Relaxed structures: SnGeSSe

Biaxial strain was applied to SnGeSSe in the (001) plane. Positive strain is tensile. Indices refer to the conventional cell of the ordered crystal (Pm). The atoms and the rest of the lattice relaxed, so that the only stress is the imposed one.

SnGeSSe (Pm), relaxed in rev-vdW-DF2 (VASP):
{"group": "Pm", "cell": {"a": 8.837, "b": 3.943, "c": 11.113, "beta": 90.11}, "sites": [["Ge", "1a", 0.4367, 0, 0.8768], ["Ge", "1a", 0.8155, 0, 0.3782], ["Ge", "1a", 0.9307, 0, 0.8646], ["Ge", "1b", 0.7008, 0.5, 0.6311], ["S", "1a", 0.9766, 0, 0.6486], ["S", "1b", 0.5212, 0.5, 0.3564], ["S", "1b", 0.7532, 0.5, 0.8471], ["S", "1b", 0.9944, 0.5, 0.3578], ["Se", "1a", 0.2643, 0, 0.1474], ["Se", "1a", 0.5054, 0, 0.6511], ["Se", "1a", 0.7662, 0, 0.1482], ["Se", "1b", 0.2442, 0.5, 0.8575], ["Sn", "1a", 0.3252, 0, 0.3903], ["Sn", "1b", 0.0451, 0.5, 0.1176], ["Sn", "1b", 0.1738, 0.5, 0.6103], ["Sn", "1b", 0.5466, 0.5, 0.1171]]}

SnGeSSe (Pm), -2% biaxial strain in the (001) plane, relaxed in rev-vdW-DF2 (VASP):
{"group": "Pm", "cell": {"a": 8.66, "b": 3.864, "c": 11.228, "beta": 90.18}, "sites": [["Ge", "1a", 0.442, 0, 0.8759], ["Ge", "1a", 0.8159, 0, 0.3797], ["Ge", "1a", 0.9323, 0, 0.8637], ["Ge", "1b", 0.7024, 0.5, 0.6301], ["S", "1a", 0.9757, 0, 0.6494], ["S", "1b", 0.5231, 0.5, 0.3551], ["S", "1b", 0.7491, 0.5, 0.846], ["S", "1b", 0, 0.5, 0.3566], ["Se", "1a", 0.2659, 0, 0.1481], ["Se", "1a", 0.5012, 0, 0.6505], ["Se", "1a", 0.7675, 0, 0.1517], ["Se", "1b", 0.2428, 0.5, 0.8593], ["Sn", "1a", 0.3204, 0, 0.3891], ["Sn", "1b", 0.0399, 0.5, 0.1154], ["Sn", "1b", 0.1803, 0.5, 0.613], ["Sn", "1b", 0.5416, 0.5, 0.1167]]}

SnGeSSe (Pm), -1% biaxial strain in the (001) plane, relaxed in rev-vdW-DF2 (VASP):
{"group": "Pm", "cell": {"a": 8.748, "b": 3.904, "c": 11.172, "beta": 90.15}, "sites": [["Ge", "1a", 0.4397, 0, 0.8763], ["Ge", "1a", 0.8157, 0, 0.3787], ["Ge", "1a", 0.9313, 0, 0.8642], ["Ge", "1b", 0.7014, 0.5, 0.6305], ["S", "1a", 0.9763, 0, 0.6491], ["S", "1b", 0.522, 0.5, 0.356], ["S", "1b", 0.751, 0.5, 0.8465], ["S", "1b", 0.9973, 0.5, 0.3572], ["Se", "1a", 0.2652, 0, 0.1474], ["Se", "1a", 0.5031, 0, 0.6507], ["Se", "1a", 0.767, 0, 0.1497], ["Se", "1b", 0.2437, 0.5, 0.8586], ["Sn", "1a", 0.3224, 0, 0.3895], ["Sn", "1b", 0.0425, 0.5, 0.1166], ["Sn", "1b", 0.1772, 0.5, 0.6119], ["Sn", "1b", 0.5441, 0.5, 0.1172]]}

SnGeSSe (Pm), +1% biaxial strain in the (001) plane, relaxed in rev-vdW-DF2 (VASP):
{"group": "Pm", "cell": {"a": 8.925, "b": 3.983, "c": 11.049, "beta": 90.07}, "sites": [["Ge", "1a", 0.4341, 0, 0.8774], ["Ge", "1a", 0.815, 0, 0.3785], ["Ge", "1a", 0.9304, 0, 0.8646], ["Ge", "1b", 0.7002, 0.5, 0.6311], ["S", "1a", 0.9771, 0, 0.6477], ["S", "1b", 0.5202, 0.5, 0.3568], ["S", "1b", 0.7557, 0.5, 0.8474], ["S", "1b", 0.9911, 0.5, 0.3586], ["Se", "1a", 0.263, 0, 0.1476], ["Se", "1a", 0.508, 0, 0.6515], ["Se", "1a", 0.7653, 0, 0.1473], ["Se", "1b", 0.2451, 0.5, 0.8565], ["Sn", "1a", 0.3278, 0, 0.3914], ["Sn", "1b", 0.0473, 0.5, 0.1184], ["Sn", "1b", 0.1707, 0.5, 0.6083], ["Sn", "1b", 0.5492, 0.5, 0.1167]]}

SnGeSSe (Pm), +2% biaxial strain in the (001) plane, relaxed in rev-vdW-DF2 (VASP):
{"group": "Pm", "cell": {"a": 9.013, "b": 4.022, "c": 10.98, "beta": 90.04}, "sites": [["Ge", "1a", 0.4314, 0, 0.8778], ["Ge", "1a", 0.8138, 0, 0.3785], ["Ge", "1a", 0.9307, 0, 0.8653], ["Ge", "1b", 0.7008, 0.5, 0.6319], ["S", "1a", 0.9771, 0, 0.6471], ["S", "1b", 0.5196, 0.5, 0.3569], ["S", "1b", 0.7588, 0.5, 0.8485], ["S", "1b", 0.987, 0.5, 0.3591], ["Se", "1a", 0.2613, 0, 0.1484], ["Se", "1a", 0.5115, 0, 0.6521], ["Se", "1a", 0.7639, 0, 0.1462], ["Se", "1b", 0.2459, 0.5, 0.8549], ["Sn", "1a", 0.3311, 0, 0.3932], ["Sn", "1b", 0.0494, 0.5, 0.1189], ["Sn", "1b", 0.1667, 0.5, 0.6055], ["Sn", "1b", 0.5513, 0.5, 0.1158]]}

SnGeSSe (Pm), +2% biaxial strain in the (001) plane, other dimensions held, relaxed in rev-vdW-DF2 (VASP):
{"group": "Pm", "cell": {"a": 9.013, "b": 4.022, "c": 11.113, "beta": 90.12}, "sites": [["Ge", "1a", 0.4322, 0, 0.8762], ["Ge", "1a", 0.8154, 0, 0.3762], ["Ge", "1a", 0.9302, 0, 0.8635], ["Ge", "1b", 0.6992, 0.5, 0.6332], ["S", "1a", 0.9777, 0, 0.6479], ["S", "1b", 0.5191, 0.5, 0.3565], ["S", "1b", 0.7577, 0.5, 0.8472], ["S", "1b", 0.9891, 0.5, 0.3577], ["Se", "1a", 0.262, 0, 0.1487], ["Se", "1a", 0.5093, 0, 0.6525], ["Se", "1a", 0.7643, 0, 0.1468], ["Se", "1b", 0.2458, 0.5, 0.8552], ["Sn", "1a", 0.3297, 0, 0.3913], ["Sn", "1b", 0.0493, 0.5, 0.1204], ["Sn", "1b", 0.1683, 0.5, 0.6087], ["Sn", "1b", 0.5508, 0.5, 0.1182]]}
